Relaxed structures: Mn2Fe5Co

Films of Mn2Fe5Co with (11-20) faces were cut to different thicknesses. Each has the bulk's composition, and bare surfaces. The in-plane lattice was held at the bulk's, and all atoms relaxed.

The (11-20) surface of Mn2Fe5Co (R3m), 3.6 Å film, spin-polarized, relaxed in PBEsol (doubtful):
24
Lattice="15.853 -0.0002 0 -0.3683 4.1694 0 0 0 15.4165" pbc="T T F"
Fe 7.99 0.148 6.321
Fe 5.664 2.624 6.378
Mn 11.554 3.153 6.367
Mn 1.584 3.692 6.371
Fe 4.135 0.736 6.511
Fe 13.82 0.57 6.583
Co 9.659 1.686 6.587
Fe 15.663 2.004 6.574
Fe 6.123 0.433 7.708
Mn 11.752 1.081 7.708
Mn 1.901 1.539 7.708
Fe 7.604 2.276 7.708
Fe 13.606 2.641 7.708
Fe 3.718 2.872 7.708
Co 9.489 3.779 7.708
Fe 15.453 4.1 7.708
Fe 13.82 0.57 8.834
Co 9.659 1.686 8.83
Fe 15.663 2.004 8.842
Fe 4.135 0.736 8.905
Fe 5.664 2.624 9.038
Mn 11.554 3.153 9.05
Mn 1.584 3.692 9.046
Fe 7.99 0.148 9.095

The (11-20) surface of Mn2Fe5Co (R3m), 4.8 Å film, spin-polarized, relaxed in PBEsol (doubtful):
32
Lattice="15.853 -0.0002 0 -0.3683 4.1694 0 0 0 16.6247" pbc="T T F"
Fe 7.912 0.216 6.314
Fe 5.793 2.347 6.323
Mn 11.596 3.181 6.35
Mn 1.662 3.589 6.379
Fe 13.759 0.65 6.579
Fe 3.883 0.981 6.567
Co 9.726 1.671 6.623
Fe -0.145 1.962 6.569
Fe 5.978 0.252 7.617
Fe 7.719 2.294 7.631
Fe 3.684 3.05 7.635
Co 9.555 3.775 7.625
Fe 13.597 2.716 7.665
Fe -0.334 4.068 7.658
Mn 11.775 1.094 7.785
Mn 1.863 1.507 7.77
Mn 11.591 3.179 8.84
Mn 1.679 3.592 8.855
Fe 7.903 0.209 8.993
Fe 13.781 0.631 8.96
Fe 3.868 0.965 8.989
Co 9.739 1.69 8.999
Fe -0.15 1.983 8.967
Fe 5.794 2.337 9.008
Fe 13.574 2.735 10.046
Co 9.542 3.756 10.002
Fe 3.699 3.065 10.058
Fe -0.329 4.047 10.056
Mn 1.847 1.504 10.246
Fe 5.977 0.262 10.301
Mn 11.78 1.096 10.275
Fe 7.728 2.301 10.311

The (11-20) surface of Mn2Fe5Co (R3m), 4.8 Å film, spin-polarized, relaxed in r2SCAN (doubtful):
32
Lattice="15.8883 0.0002 0 -0.3691 4.1777 0 0 0 16.6247" pbc="T T F"
Mn 11.441 3.254 5.955
Mn 1.725 3.621 5.985
Co 9.698 1.524 6.117
Fe 5.87 2.548 6.241
Fe 7.683 4.095 6.155
Fe 13.766 0.694 6.345
Fe 4.053 1.066 6.334
Fe 15.646 2.019 6.342
Mn 11.606 1.164 7.547
Co 9.537 3.626 7.531
Fe 6.08 0.388 7.596
Mn 1.897 1.533 7.557
Fe 7.856 1.998 7.565
Fe 13.509 2.828 7.616
Fe 3.782 3.186 7.599
Fe 15.524 4.056 7.612
Fe 13.694 0.739 9.009
Fe 3.967 1.097 9.026
Fe 15.709 1.967 9.013
Fe 5.896 2.476 9.029
Co 9.721 1.537 9.094
Mn 11.421 3.253 9.078
Mn 1.712 3.622 9.067
Fe 7.671 4.087 9.06
Fe 13.581 2.783 10.279
Fe 3.868 3.155 10.291
Fe 15.461 4.108 10.283
Fe 6.055 0.459 10.384
Fe 7.868 2.007 10.469
Co 9.514 3.613 10.508
Mn 1.91 1.532 10.64
Mn 11.625 1.165 10.67

The (11-20) surface of Mn2Fe5Co (R3m), 6.0 Å film, spin-polarized, relaxed in PBEsol (doubtful):
40
Lattice="15.853 -0.0002 0 -0.3683 4.1694 0 0 0 17.833" pbc="T T F"
Fe 7.969 0.023 6.377
Mn 11.55 3.105 6.392
Mn 1.72 3.613 6.439
Fe 13.902 0.461 6.522
Fe 3.913 1.099 6.524
Fe 15.578 2.144 6.501
Fe 5.713 2.645 6.466
Co 9.76 1.532 6.574
Mn 11.821 1.023 7.61
Mn 1.838 1.541 7.635
Fe 7.745 2.072 7.631
Fe 0.019 0.025 7.708
Fe 5.898 0.525 7.664
Fe 13.605 2.586 7.719
Fe 3.7 3.155 7.727
Co 9.558 3.651 7.669
Fe 13.817 0.5 8.916
Fe 3.848 1.079 8.916
Co 9.776 1.557 8.916
Fe 15.661 2.094 8.916
Fe 5.661 2.601 8.916
Mn 11.598 3.108 8.916
Mn 1.673 3.648 8.916
Fe 7.565 4.144 8.916
Fe 0.019 0.025 10.125
Fe 13.605 2.586 10.114
Fe 3.7 3.155 10.106
Fe 5.898 0.525 10.169
Mn 11.821 1.023 10.223
Mn 1.838 1.541 10.198
Fe 7.745 2.072 10.202
Co 9.558 3.651 10.164
Fe 13.902 0.461 11.311
Fe 3.913 1.099 11.309
Co 9.76 1.532 11.259
Fe 15.578 2.144 11.332
Fe 5.713 2.645 11.367
Mn 11.55 3.105 11.441
Mn 1.72 3.613 11.394
Fe 7.969 0.023 11.456

The (11-20) surface of Mn2Fe5Co (R3m), 6.0 Å film, spin-polarized, relaxed in r2SCAN (doubtful):
40
Lattice="15.8883 0.0002 0 -0.3691 4.1777 0 0 0 17.833" pbc="T T F"
Mn 11.367 3.396 5.798
Mn 1.825 3.442 5.89
Fe 8.001 0.02 5.959
Co 9.631 1.641 5.972
Fe 5.861 2.544 6.055
Fe 4.122 0.921 6.199
Fe 13.749 0.712 6.323
Fe 15.686 1.961 6.32
Mn 11.538 1.307 7.414
Mn 1.984 1.357 7.449
Fe 7.801 2.103 7.421
Co 9.48 3.759 7.375
Fe 6.107 0.391 7.49
Fe 3.853 3.022 7.495
Fe -0.343 3.995 7.548
Fe 13.507 2.851 7.552
Fe 13.694 0.78 8.916
Fe 4.046 0.939 8.916
Co 9.642 1.699 8.916
Fe 15.714 1.885 8.916
Fe 5.882 2.48 8.916
Mn 1.769 3.446 8.916
Mn 11.382 3.401 8.916
Fe 7.678 4.17 8.916
Fe 6.107 0.391 10.343
Fe 13.507 2.851 10.281
Fe 3.853 3.022 10.338
Fe -0.343 3.995 10.285
Mn 11.538 1.307 10.419
Mn 1.984 1.357 10.384
Fe 7.801 2.103 10.412
Co 9.48 3.759 10.458
Fe 13.749 0.712 11.51
Fe 15.686 1.961 11.513
Fe 4.122 0.921 11.634
Fe 5.861 2.544 11.778
Fe 8.001 0.02 11.874
Co 9.631 1.641 11.861
Mn 1.825 3.442 11.943
Mn 11.367 3.396 12.035
